Hexagonal NaLiS from first principles

NaLiS was built from KLiS (P63/mmc) by replacing K by Na.

Method
The geometry is from PBEsol (GPAW, 500 eV cutoff) under symmetry constraints. Single-point runs followed with G0W0@PBE (VASP). Values from the machine-learned potential PET-OMAD-S+D3(BJ) follow a separate relaxation.

Computing times, on virtual CPUs of a shared server
Method | k-points | One run
PBEsol (GPAW) | 7×7×3 | 80 s on 1 CPU
r2SCAN (GPAW) | 7×7×3 | 91 s on 2 CPUs
r2SCANh (VASP) | 4×4×2 | not given
G0W0@PBE (VASP) | 3×3×1 | not given
PET-OMAD-S+D3(BJ) | n/a | under 1 s on 1 CPU
One run is the wall time to compute the 6-atom cell from scratch, at fixed geometry with those k-points, plus any analysis of its bands, orbitals and charges, which differs between methods.

A machine-learned potential finds that this structure, once disturbed, distorts and gains at least 47 meV per atom. The G0W0@PBE gap is rough, as its k-mesh is coarse. The formation energy's elemental references include the S8 molecule.

Structure
data_NaLiS
_symmetry_space_group_name_H-M 'P63/mmc'
_symmetry_Int_Tables_number 194
_cell_length_a 4.122
_cell_length_b 4.122
_cell_length_c 7.122
_cell_angle_alpha 90
_cell_angle_beta 90
_cell_angle_gamma 120
loop_
_atom_site_label
_atom_site_fract_x
_atom_site_fract_y
_atom_site_fract_z
Li1 0.6667 0.3333 0.25
S1 0.3333 0.6667 0.25
Na1 0 0 0

Stability
At 0 K, PBEsol finds no imaginary vibration at the zone centre, though PET-OMAD-S+D3(BJ) finds it unstable, with imaginary vibration at the zone centre (down to 52i cm⁻¹).

Properties
Property | Method and value
Band gap (eV) | PBEsol gives 3.01, G0W0@PBE gives 4.77
Formation energy (eV/atom) | PBEsol gives −1.175, PET-OMAD-S+D3(BJ) gives −1.314
Volume per atom (Å³) | PBEsol gives 17.47, PET-OMAD-S+D3(BJ) gives 15.96
Bulk modulus (GPa) | PBEsol gives 33, PET-OMAD-S+D3(BJ) gives 39
Harmonic-mean electron mass (m_e) | PBEsol gives 0.291

In PBEsol the gap is direct; the valence edge is mainly S p; the conduction edge is mainly S s and Na s.